Relaxed structures: ScGaAlN3

One point defect at a time was put into ScGaAlN3: N vacancy (site 2 of 3); Ga-on-Al antisite; Ga vacancy. The perfect cell has 30 atoms. Its lattice was held, and the atoms relaxed.

A neutral N vacancy (site 2 of 3) in ScGaAlN3 (Imm2), 30-atom cell, spin-polarized, relaxed in PBE (VASP):
29
Lattice="-4.54 2.1937 4.5194 -4.54 2.1937 -4.5194 -6.0533 -4.3874 0" pbc="T T T"
N -4.54 2.194 -4.496
N -6.063 -0.06 -3.162
N -9.07 0.06 -3.162
Ga -9.145 -2.198 -2.985
Ga -5.988 2.198 -2.985
Sc -10.589 -0.018 -1.531
Sc -7.567 0 -1.537
Sc -4.544 0.018 -1.531
N -7.416 -2.191 -1.378
N -7.717 2.191 -1.378
Al -6 -2.218 -0.007
N -9.092 -0.117 0.037
N -6.041 0.117 0.037
Al -9.134 2.218 -0.007
Al -8.93 -2.184 0.051
N -12.135 -0.085 0.07
N -2.998 0.085 0.07
Al -6.203 2.184 0.051
N -4.54 2.194 1.296
N -7.52 -2.135 1.403
N -7.613 2.135 1.403
Ga -10.612 -0.034 1.471
Ga -7.567 0 1.493
Ga -4.522 0.034 1.471
Sc -9.076 -2.208 3.002
Sc -6.058 2.208 3.002
N -9.043 0.022 3.107
N -6.09 -0.022 3.107
Al -7.567 0 4.51

A neutral Ga-on-Al antisite in ScGaAlN3 (Imm2), 30-atom cell, relaxed in PBE (VASP):
30
Lattice="-4.54 2.1937 4.5194 -4.54 2.1937 -4.5194 -6.0533 -4.3874 0" pbc="T T T"
N -10.591 -2.124 -4.437
N -9.082 0.02 -3.128
N -6.086 -0.005 -3.121
Ga -9.072 -2.184 -3.026
Ga -6.054 2.211 -3.035
Sc -10.595 -0.002 -1.518
Sc -7.571 0.001 -1.513
Sc -4.54 0 -1.535
N -7.521 2.196 -1.454
N -7.567 -2.194 -1.435
N -4.537 2.189 -1.426
Al -9.08 -2.2 0.008
Al -6.054 -2.188 0.008
Al -3.04 -2.188 0.006
Ga -9.08 2.194 0.008
Al -6.04 2.188 0.006
N -9.082 -0.07 0.082
N -12.107 0 0.074
N -6.053 -0.002 0.063
N -3.027 0.002 0.063
N -7.567 -2.194 1.39
N -7.533 2.198 1.398
N -4.538 2.174 1.391
Ga -10.601 -0.01 1.493
Ga -7.566 -0.017 1.485
Ga -4.54 0 1.468
Sc -9.078 -2.191 3.002
Sc -6.049 2.193 3.006
N -9.083 0.005 3.093
N -6.099 -0.002 3.066

A neutral Ga vacancy in ScGaAlN3 (Imm2), 30-atom cell, spin-polarized, relaxed in PBE (VASP):
29
Lattice="-4.54 2.1937 4.5194 -4.54 2.1937 -4.5194 -6.0533 -4.3874 0" pbc="T T T"
N -10.56 -2.18 -4.51
N -6.08 -0.133 -3.145
N -9.08 0 -3.136
Ga -9.169 -2.214 -3.034
Sc -4.6 0.044 -1.584
Sc -10.597 -0.05 -1.54
Sc -7.563 0.05 -1.54
N -7.523 -2.196 -1.4
N -10.449 -2.197 -1.33
N -7.711 2.197 -1.33
Al -9.007 -2.269 0.02
Al -6.06 -2.303 0.008
Al -3.02 -2.085 0.008
N -3.06 -0.014 0.009
Al -6.053 2.194 -0.031
Al -9.153 2.269 0.02
N -12.128 -0.109 0.062
N -9.08 0 0.063
N -6.032 0.109 0.062
N -7.54 -2.061 1.374
N -7.583 2.203 1.402
N -4.524 2.185 1.402
Ga -10.617 -0.003 1.473
Ga -7.543 0.003 1.473
Ga -4.451 0.02 1.486
Sc -9.02 -2.238 2.935
Sc -6.053 2.194 3.039
N -9.08 0 3.141
N -6.097 0.003 3.12
